Crystal record: RbNbCl6 (C2/m)

RbNbCl6 was derived from RbVCl6 (C2/m) by replacing V by Nb.

The geometry is from r2SCAN (VASP, 500 eV cutoff) under symmetry constraints. Values from the hybrid HSE06 (VASP), PBEsol (GPAW) and the machine-learned potential PET-OMat-S follow a separate relaxation.

Computing times, on virtual CPUs of a shared Intel Xeon server
Method | k-points | One run
r2SCAN (VASP) | 5×5×4 | not given
r2SCAN (GPAW) | 5×5×4 | 9.3 min on 8 CPUs
PBEsol (GPAW) | 5×5×4 | 1.9 min on 2 CPUs
HSE06 (VASP) | 3×3×3 | not given
PET-OMat-S | n/a | under 1 s on 1 CPU
One run is the wall time to compute the 8-atom cell from scratch, at fixed geometry with those k-points, plus any analysis of its bands, orbitals and charges, which differs between methods. Semilocal runs correct the energies, forces and stresses of HSE06 (VASP) for a coarse k-mesh, and a single run's time leaves them out.

The cell's proportions changed by 93% as it relaxed. To within 0.02 Å, the relaxed crystal has the higher symmetry R-3m. In a test of crystals so near a higher symmetry, about one in twenty had stopped over 1 meV per atom short of its minimum. The HSE06 k-mesh is coarse, which can put its gap about 0.05 eV off.

Property | r2SCAN | HSE06 | PBEsol | PET-OMat-S
Band gap (eV) | 2.23 | 3.28 | 1.86 | n/a
Formation energy (eV/atom) | −1.735 | −1.578 | −1.552 | −1.669
Volume per atom (Å³) | 29.09 | 31.27 | 28.06 | 32.31
Bulk modulus (GPa) | n/a | n/a | 12 | n/a
Harmonic-mean electron mass (m_e) | n/a | n/a | 1.599 | n/a
Harmonic-mean hole mass (m_e) | 1.74 | 2.03 | 1.64 | n/a
Shear modulus (GPa) | n/a | n/a | 5 | n/a

In r2SCAN the gap is indirect; the valence edge is mainly Cl p; the conduction edge is mainly Nb d. rMS-RPBEl in the program VASP has no result, as it relaxes the parent to another structure.

At 0 K, PBEsol finds a vibration that is very soft or unstable.

The crystal is monoclinic (C2/m). Its primitive cell in fractional coordinates:
a, b, c = 6.268, 6.268, 6.272 Å; α, β, γ = 100.35°, 100.35°, 100.31°
Cl 0.2267 0.2267 0.5724
Cl 0.7733 0.7733 0.4276
Cl 0.7733 0.4272 0.7732
Cl 0.2267 0.5728 0.2268
Cl 0.5728 0.2267 0.2268
Cl 0.4272 0.7733 0.7732
Nb 0.5 0.5 0.5
Rb 0 0 0